Computed properties of Pt4PdAu (Cmmm)

Pt4PdAu was built from Pt2Pd (I4/mmm) by replacing 50% of the Pd by Au in an ordered pattern.

Method
The geometry is from r2SCAN (our DFT code, 500 eV cutoff) under symmetry constraints. Values from the hybrid HSE06 (our DFT code), PBEsol (our DFT code) and r2SCAN+SOC (our DFT code) follow a separate relaxation.

Computing times, on virtual CPUs of a shared AMD EPYC server
Method | k-points | One run
r2SCAN (our DFT code) | 9×9×9 | 77 s on 1 CPU
r2SCAN (VASP) | 9×9×9 | not given
PBEsol (our DFT code) | 9×9×9 | 54 s on 1 CPU
r2SCAN+SOC (our DFT code) | 9×9×9 | 88 s on 2 CPUs
OFR2 (VASP) | 9×9×9 | not given
HSE06 (our DFT code) | 7×7×7 | 43 s on 6 CPUs
One run is the wall time to compute the 6-atom cell from scratch, at fixed geometry with those k-points, plus any analysis of its bands, orbitals and charges, which differs between methods.

HSE06 tends to make a metal's bands too wide and its moments too large, so a GGA is often nearer to measurement. The density of states is a broadened average over interpolated bands, and can be 20% or more from the value at the Fermi level itself.

Structure
data_Pt4PdAu
_symmetry_space_group_name_H-M 'Cmmm'
_symmetry_Int_Tables_number 65
_cell_length_a 3.956
_cell_length_b 11.973
_cell_length_c 3.94
_cell_angle_alpha 90
_cell_angle_beta 90
_cell_angle_gamma 90
loop_
_atom_site_label
_atom_site_fract_x
_atom_site_fract_y
_atom_site_fract_z
Au1 0 0 0
Pd1 0 0.5 0.5
Pt1 0 0.3322 0
Pt2 0 0.169 0.5

Properties
Property | r2SCAN | HSE06 | PBEsol | r2SCAN+SOC
Formation energy (eV/atom) | 0.007 | −0.002 | 0.010 | −0.001
Volume per atom (Å³) | 15.55 | 15.44 | 15.24 | 15.54
Bulk modulus (GPa) | n/a | 233 | 252 | n/a
Density of states at E_F (states/eV per atom) | 1.39 | 0.87 | 1.47 | 1.23
Shear modulus (GPa) | n/a | 51 | 63 | n/a
Debye temperature from elasticity (K) | n/a | 218 | 243 | n/a
Highest phonon at Γ (cm⁻¹) | 192 | 199 | 200 | n/a

It has no band gap in r2SCAN, and the states at the Fermi level are mainly Pt d. It has none in HSE06 either. The machine-learned potential SevenNet-0 disagrees on the highest TO phonon at Γ, giving 136 cm⁻¹.

Stability
At 0 K, r2SCAN finds no imaginary vibration at the zone centre.